Relaxed structures: NbSi2

In NbSi2, every Si atom was replaced by Ge or As. Each began in the structure of NbSi2, and the atoms and the lattice relaxed within its symmetry.

NbGe2 (I4/mmm), relaxed in LDA (VASP):
{"group": "I4/mmm", "cell": {"a": 3.342, "c": 8.419}, "sites": [["Ge", "4e", 0, 0, 0.3362], ["Nb", "2a", 0, 0, 0]]}

NbAs2 (I4/mmm), relaxed in LDA (VASP):
{"group": "I4/mmm", "cell": {"a": 3.384, "c": 8.438}, "sites": [["As", "4e", 0, 0, 0.3384], ["Nb", "2a", 0, 0, 0]]}

NbGe2 (I4/mmm), held on the lattice of NbSi2, relaxed in LDA (VASP):
{"group": "I4/mmm", "cell": {"a": 3.244, "c": 8.164}, "sites": [["Ge", "4e", 0, 0, 0.3344], ["Nb", "2a", 0, 0, 0]]}
